Relaxed structures: InGaSb2

The amount of Pb in InGaSb2 was varied, by putting it in place of one Ga atom (site 1 of 2) in cells of 32 and 16 atoms. In each cell the atoms and the lattice relaxed.

Pb substituting for Ga (site 1 of 2) in InGaSb2 (R3m), 12.5% Pb, relaxed in PBE (VASP):
{"group": "R3m", "cell": {"a": 9.175, "c": 44.883}, "sites": [["Ga", "3a", 0, 0, 0.7516], ["Ga", "9b", 0.0028, 0.5014, 0.4984], ["Ga", "9b", 0.003, 0.5015, 0.7506], ["In", "3a", 0, 0, 0.0017], ["In", "3a", 0, 0, 0.2486], ["In", "9b", 0.0003, 0.5002, 0.0023], ["In", "9b", 0.1691, 0.3381, 0.5824], ["Pb", "3a", 0, 0, 0.497], ["Sb", "3a", 0, 0, 0.0651], ["Sb", "3a", 0, 0, 0.3126], ["Sb", "3a", 0, 0, 0.5628], ["Sb", "3a", 0, 0, 0.8122], ["Sb", "9b", 0.0258, 0.5129, 0.8109], ["Sb", "9b", 0.1667, 0.3335, 0.6462], ["Sb", "9b", 0.1669, 0.3337, 0.4], ["Sb", "9b", 0.1671, 0.3342, 0.892]]}

Pb substituting for Ga (site 1 of 2) in InGaSb2 (R3m), 25% Pb, relaxed in PBE (VASP):
16
Lattice="4.597 0 0 -2.2985 -3.9811 0 -2.2985 1.327 -30.5532" pbc="T T T"
Sb 0 -2.654 -27.812
Ga -2.298 -1.327 -27.028
Sb -2.298 -1.327 -24.312
Pb 0 0 -22.957
Sb 0 0 -19.837
In 0 -2.654 -18.805
Sb 0 -2.654 -15.939
In 2.298 -1.327 -14.919
Sb 2.298 -1.327 -12.048
Ga 0 0 -11.237
Sb 0 0 -8.533
Ga 0 -2.654 -7.73
Sb 0 -2.654 -5.028
In 2.298 -1.327 -4.025
Sb 2.298 -1.327 -1.156
In 0 0 -0.146
